Computed properties of Sc2In2AlBN6 (Cm)

Sc2In2AlBN6 was modelled from ScInAlN3 (Cc; itself made from InAl2N3 by substitution) by rearranging the Sc and In atoms into a pattern of space group Cm, then making a 2 + 2 superlattice of Al and Ga (001) planes ({0001} on the underlying hexagonal axes), then replacing Ga by B.

How was it computed?
VASP relaxed the cell in PBE, with PBE PAW potentials (B, N, Al, Sc_sv, In_d), a 520 eV cutoff, Gaussian smearing of 0.02 eV. That geometry also served for the hybrid HSE06 (VASP).

Computing times, on virtual CPUs of a shared server
Method | k-points | One run
PBE (VASP) | 4×4×2 | 3 min on 4 CPUs
r2SCAN (VASP) | 4×4×2 | 4.7 min on 6 CPUs
HSE06 (VASP) | 2×2×1 | 11 min on 2 CPUs
One run is the wall time to compute the 24-atom cell from scratch, at fixed geometry with those k-points, plus any analysis of its bands, orbitals and charges, which differs between methods.

What does the calculation predict?
Property | Method and value
Band gap (eV) | PBE gives 1.33, HSE06 gives 2.40
Formation energy (eV/atom) | PBE gives −0.792
Volume per atom (Å³) | PBE gives 12.40
Harmonic-mean electron mass (m_e) | PBE gives 0.240

In PBE the gap is indirect; the valence edge is mainly N p; the conduction edge is mainly N s and In s.

What is known of its stability?
At 0 K, the machine-learned potential PET-OMat-S finds it unstable, with imaginary vibration at the zone centre (down to 43i cm⁻¹).

Where are the atoms?
data_Sc2In2AlBN6
_symmetry_space_group_name_H-M 'Cm'
_symmetry_Int_Tables_number 8
_cell_length_a 5.774
_cell_length_b 10.151
_cell_length_c 10.154
_cell_angle_alpha 90
_cell_angle_beta 90.34
_cell_angle_gamma 90
loop_
_atom_site_label
_atom_site_fract_x
_atom_site_fract_y
_atom_site_fract_z
N1 0.0377 0.3684 0.5561
N2 0.0136 0.3501 0.0553
N3 0.9304 0 0.585
N4 0.9623 0 0.0842
N5 0.7213 0 0.8152
N6 0.7067 0 0.3526
N7 0.1229 0.1359 0.7812
N8 0.1623 0.156 0.3067
B1 0.9669 0 0.7444
Al1 0.9986 0 0.2682
B2 0.681 0 0.5081
Al2 0.678 0 0.9997
Sc1 0.0025 0.3406 0.7569
Sc2 0.0172 0.3397 0.2704
In1 0.158 0.161 0.522
In2 0.1516 0.1596 0.0016